Crystal record: TaNi2B2 (I4/mmm)

This crystal was modelled from HfNi2B2 (I4/mmm) by replacing Hf by Ta.

Structure relaxed by r2SCAN in our DFT code. Relaxed separately: PBEsol (our DFT code).

Computing times, on virtual CPUs of a shared AMD EPYC server
Method | k-points | One run
r2SCAN (our DFT code) | 11×11×11 | 22 s on 1 CPU
PBEsol (our DFT code) | 11×11×11 | 28 s on 1 CPU
rMS-RPBEl (VASP) | 11×11×11 | not given
r2SCAN+rVV10 (our DFT code) | 11×11×11 | 23 s on 1 CPU
HSE06 (our DFT code) | 9×9×9 | 33 s on 4 CPUs
HSE12+SOC (our DFT code) | 9×9×9 | 96 s on 12 CPUs
RPA@r2SCAN (VASP) | n/a | not given
PBEsol+DMFT (w2dynamics) | 18×18×18 | not given
One run is the wall time to compute the 5-atom cell from scratch, at fixed geometry with those k-points, plus any analysis of its bands, orbitals and charges, which differs between methods. The RPA's time for a cell covers about twenty starts of its program, on the primitive cell and several k-meshes, which count as one run. DMFT's k-points and times are for primitive cells, which can have fewer atoms, and one run covers its bands and all the iterations of its loop.

The properties listed below are for a state with no moment on Ni. The plasma energy is the unscreened one, from the bands' slopes on the Fermi surface, which was sampled on a fine grid of its own, and not on the k-mesh. It is not the plasmon's energy, which is shifted by transitions between bands. Among metals that have been measured, Drude fits to optical data mostly come within 10% of such values for simple and noble metals. They are up to about 40% lower for transition metals and their compounds, and lower still for strongly correlated ones. The mean over directions is a root mean square, and can be far from the value in any one direction: here the values in the basal plane and along c differ by a factor of up to 1.6. Spin-orbit coupling can matter with Ta: in tests on metals with 5d elements, it lowered the plasma energy by 5% typically and 17% at most. The resistivity is only the part that phonons cause in a perfect, ordered crystal, by the Boltzmann equation with harmonic phonons and no thermal expansion. In tests, half of 74 compounds measured 1.1 to 2 times r2SCAN's value, or 1.2 to 2.1 times PBEsol's, in part from their defects. A quarter measured more, carbides often several times as much, and a few about a third less than was computed. Spin-orbit coupling is left out, and can matter with Ta: in tests with Ta, W, Re, Ir and Pt, leaving it out put the resistivity 4 to 36% low. The mean over directions is the inverse of the mean conductivity, and is near a polycrystal's value.

Property | r2SCAN | PBEsol
Formation energy (eV/atom) | −0.551 | −0.588
Volume per atom (Å³) | 9.57 | 9.50
Resistivity from phonons at 300 K (mean over directions), in μΩ cm | 12.6 | 11.9
Drude plasma energy (mean over directions), in eV | 5.40 | 5.41

It has no band gap in r2SCAN, and the states at the Fermi level are mainly Ni d and Ta d. It has none in HSE06 or HSE12+SOC either. Dynamical mean-field theory (PBEsol+DMFT in w2dynamics; U = 8.5 eV and J = 0.93 eV on Ni d) describes the paramagnet at 600 K. Such results depend on U and J. The paramagnet is a Fermi liquid. It has a mass enhancement of 1.2 and no large unscreened d moment.

At 0 K, r2SCAN finds no imaginary vibration in a supercell of 320 atoms. The RPA's numerical error is about 5 meV per atom in a crystal with a clear gap and 15 in one without, or at times three times that, so it doesn't resolve smaller differences. Its formation energies count from magnetic elements whose own energies can be 0.1 to 0.2 eV per atom off. In RPA@r2SCAN (VASP), at the r2SCAN geometry, this crystal's formation energy from the elements is −0.479 eV/atom.

{"space_group": "I4/mmm (No. 139)", "abc_angstrom": [3.315, 3.315, 8.711], "angles": [90, 90, 90], "sites": [["B", "4e", 0, 0, 0.3994], ["Ni", "4d", 0, 0.5, 0.25], ["Ta", "2a", 0, 0, 0]]}